Relaxed structures from a DFT study of Bi on In's site in ZnInGaO4 (R3m)

They can include metastable forms and reference structures, such as a clean host or a free molecule. Learned potentials proposed many of the starting structures, and made any amorphous part.

A periodic cell (BiGa9In8O36Zn9), relaxed in HSE06:
63
Lattice="-4.966 -8.6013 0 4.966 -8.6013 0 -1.6553 -4.7785 8.5883" pbc="T T T"
Zn -0.022 -11.446 0.008
Zn -3.309 -5.751 0.02
Zn -1.633 -2.847 0.019
O 1.651 -12.412 0.516
O -1.638 -6.687 0.549
O 1.652 -6.679 0.548
O 0.013 -3.825 0.549
O -0.012 -15.309 0.567
O -1.662 -12.419 0.553
O -3.326 -9.539 0.56
O 0 -9.54 0.553
O 3.327 -9.525 0.567
Ga -0.001 -15.268 2.513
O -1.662 -14.324 2.483
O 1.669 -14.323 2.459
Ga -1.656 -12.418 2.517
Ga 1.659 -12.416 2.502
O -3.307 -11.467 2.487
O 0.005 -11.461 2.49
O 3.316 -11.471 2.462
Ga -3.292 -9.557 2.513
Ga 3.299 -9.553 2.513
Ga 0.004 -9.545 2.517
O -1.646 -8.59 2.486
O 1.651 -8.585 2.486
Ga -1.643 -6.682 2.511
Ga 1.654 -6.679 2.511
O 0.005 -5.727 2.509
Ga 0.008 -3.822 2.511
O 0.007 -17.197 2.626
O 0.005 -15.14 4.444
O 3.192 -9.621 4.445
O -3.307 -15.283 4.458
O -4.965 -12.412 4.456
O -1.647 -12.414 4.466
O 1.656 -12.415 4.455
O -3.191 -9.616 4.453
O 0.004 -9.555 4.466
O -1.657 -6.682 4.455
Bi 0.002 -17.193 5.548
In -1.672 -14.295 5.544
In 1.673 -14.296 5.539
In -3.292 -11.491 5.546
In 0.004 -11.461 5.539
In 3.294 -11.489 5.539
In -1.618 -8.591 5.546
In 1.621 -8.591 5.544
In 0.003 -5.725 5.51
O -1.779 -16.165 6.631
O -3.324 -13.376 6.595
O 0.003 -13.361 6.605
O -4.968 -10.646 6.64
O -1.646 -10.507 6.598
O 1.65 -10.508 6.605
O -3.186 -7.561 6.64
O -0.001 -7.619 6.595
O -1.646 -4.773 6.583
Zn -1.653 -4.771 8.546
Zn -3.312 -13.371 8.572
Zn 0 -13.363 8.578
Zn -1.649 -10.507 8.564
Zn 1.649 -10.507 8.579
Zn 0 -7.635 8.572

A periodic cell (BiGa9In8O36Zn9, charge +2), relaxed in DD-RSH-CAM:
63
Lattice="-4.966 -8.6013 0 4.966 -8.6013 0 -1.6553 -4.7785 8.5883" pbc="T T T"
Zn 0.003 -11.471 0.077
Zn -3.298 -5.73 0.051
Zn -1.652 -2.881 0.053
O 0.001 -15.291 0.521
O -3.311 -9.557 0.532
O 3.31 -9.558 0.522
O -1.663 -12.433 0.564
O 1.666 -12.431 0.584
O 0.003 -9.546 0.565
O -1.653 -6.689 0.584
O 1.657 -6.691 0.57
O 0.001 -3.827 0.585
Ga -0.002 -15.302 2.45
O 0.001 -17.203 2.497
O -1.631 -14.348 2.542
O 1.636 -14.35 2.539
Ga -1.652 -12.426 2.518
Ga 1.654 -12.423 2.535
O 0.003 -11.469 2.49
O -3.304 -11.448 2.545
O 3.314 -11.444 2.539
Ga -3.315 -9.554 2.451
Ga 0.004 -9.559 2.518
Ga 3.319 -9.549 2.451
O -1.67 -8.617 2.545
O 1.679 -8.615 2.544
Ga -1.655 -6.698 2.542
Ga 1.666 -6.696 2.529
Ga 0.008 -3.818 2.542
O 0.007 -5.738 2.566
O -1.569 -18.113 4.502
O 0.002 -15.386 4.499
O -3.28 -15.308 4.506
O -4.963 -12.394 4.506
O -1.645 -12.421 4.468
O 1.65 -12.422 4.471
O 0.002 -9.568 4.468
O -3.39 -9.511 4.499
O -1.679 -6.707 4.506
In -1.671 -14.303 5.527
In 1.67 -14.305 5.525
In -3.285 -11.499 5.524
In -0.002 -11.467 5.53
In 3.291 -11.498 5.525
In -1.617 -8.607 5.524
In 1.618 -8.602 5.527
In 0.004 -5.736 5.528
Bi 0.004 -17.198 5.559
O -1.578 -16.292 6.595
O -3.312 -13.377 6.584
O -0.001 -13.4 6.551
O -1.678 -10.499 6.565
O 1.673 -10.499 6.55
O -4.965 -10.423 6.586
O -3.385 -7.689 6.589
O -0.003 -7.645 6.584
O -1.654 -4.779 6.568
Zn -1.652 -4.781 8.544
Zn -3.305 -13.373 8.577
Zn -0.008 -13.372 8.555
Zn -1.655 -10.513 8.582
Zn 1.644 -10.51 8.555
Zn -0.003 -7.654 8.576

A periodic cell (BiGa9In8O36Zn9, charge +1, net moment 1 μB), relaxed in DD-RSH-CAM:
63
Lattice="-4.966 -8.6013 0 4.966 -8.6013 0 -1.6553 -4.7785 8.5883" pbc="T T T"
Zn -0.011 -11.457 0.047
Zn -3.302 -5.745 0.041
Zn -1.637 -2.861 0.04
O 1.662 -12.423 0.547
O -0.005 -15.3 0.551
O -1.664 -12.427 0.561
O -3.315 -9.55 0.551
O 0.003 -9.541 0.561
O 3.32 -9.541 0.551
O -1.644 -6.69 0.572
O 1.657 -6.687 0.563
O 0.01 -3.826 0.571
Ga 0 -15.288 2.489
O -1.644 -14.336 2.515
O 1.655 -14.335 2.497
Ga -1.652 -12.423 2.516
Ga 1.658 -12.42 2.515
O -3.302 -11.459 2.518
O 0.006 -11.466 2.479
O 3.315 -11.459 2.497
Ga -3.302 -9.556 2.487
Ga 0.006 -9.552 2.515
Ga 3.313 -9.551 2.488
O -1.655 -8.605 2.518
O 1.667 -8.602 2.516
Ga -1.647 -6.691 2.527
Ga 1.663 -6.689 2.52
O 0.009 -5.733 2.53
Ga 0.01 -3.821 2.526
O 0.007 -17.201 2.551
O -1.665 -18.166 4.473
O -3.295 -15.295 4.479
O 0.006 -15.271 4.474
O -4.964 -12.407 4.477
O -1.641 -12.417 4.465
O 1.653 -12.417 4.46
O -3.293 -9.562 4.478
O 0.005 -9.565 4.464
O -1.664 -6.693 4.477
In -1.672 -14.298 5.527
In 1.675 -14.298 5.524
In -3.287 -11.496 5.524
In 0.002 -11.464 5.536
In 3.294 -11.494 5.524
In -1.614 -8.6 5.525
In 1.62 -8.598 5.526
In 0.005 -5.731 5.513
Bi 0.003 -17.202 5.558
O -1.686 -16.223 6.608
O -3.315 -13.375 6.581
O 0.003 -13.381 6.571
O -4.965 -10.547 6.609
O -1.66 -10.504 6.576
O 1.663 -10.505 6.572
O -3.276 -7.62 6.608
O -0.001 -7.634 6.58
O -1.65 -4.775 6.57
Zn -3.307 -13.373 8.573
Zn -0.001 -13.369 8.566
Zn -1.65 -10.511 8.574
Zn 1.649 -10.51 8.567
Zn 0 -7.645 8.573
Zn -1.65 -4.776 8.55

A periodic cell (BiGa9In8O36Zn9), relaxed in DD-RSH-CAM:
63
Lattice="-4.966 -8.6013 0 4.966 -8.6013 0 -1.6553 -4.7785 8.5883" pbc="T T T"
Zn -0.023 -11.446 0.012
Zn -3.308 -5.752 0.024
Zn -1.631 -2.846 0.023
O 1.651 -12.412 0.527
O -0.011 -15.308 0.578
O -1.662 -12.418 0.564
O -3.325 -9.54 0.57
O 0 -9.541 0.563
O 3.327 -9.525 0.578
O -1.638 -6.687 0.56
O 1.652 -6.68 0.559
O 0.014 -3.825 0.56
Ga -0.001 -15.266 2.516
O -1.663 -14.324 2.484
O 1.669 -14.323 2.46
Ga -1.656 -12.418 2.52
Ga 1.659 -12.416 2.506
O -3.307 -11.467 2.487
O 0.005 -11.461 2.49
O 3.315 -11.472 2.462
Ga -3.291 -9.558 2.516
Ga 3.298 -9.553 2.516
Ga 0.003 -9.545 2.52
O -1.645 -8.59 2.486
O 1.65 -8.586 2.486
Ga -1.643 -6.682 2.514
Ga 1.654 -6.679 2.514
O 0.005 -5.727 2.507
Ga 0.008 -3.822 2.514
O 0.007 -17.196 2.62
O 0.005 -15.141 4.443
O 3.193 -9.62 4.444
O -3.309 -15.282 4.457
O -4.965 -12.414 4.455
O -1.647 -12.414 4.466
O 1.656 -12.415 4.455
O -3.192 -9.615 4.453
O 0.004 -9.554 4.466
O -1.655 -6.681 4.454
Bi 0.002 -17.194 5.541
In -1.672 -14.295 5.538
In 1.674 -14.295 5.533
In -3.292 -11.491 5.54
In 0.004 -11.46 5.534
In 3.294 -11.489 5.534
In -1.617 -8.591 5.54
In 1.62 -8.591 5.538
In 0.003 -5.725 5.506
O -1.778 -16.165 6.619
O -3.322 -13.375 6.584
O 0.003 -13.36 6.595
O -4.967 -10.645 6.629
O -1.645 -10.508 6.588
O 1.649 -10.509 6.595
O -3.187 -7.562 6.629
O -0.001 -7.621 6.583
O -1.648 -4.772 6.572
Zn -1.653 -4.771 8.548
Zn -3.311 -13.371 8.576
Zn 0 -13.363 8.583
Zn -1.649 -10.507 8.568
Zn 1.649 -10.507 8.584
Zn 0 -7.635 8.576
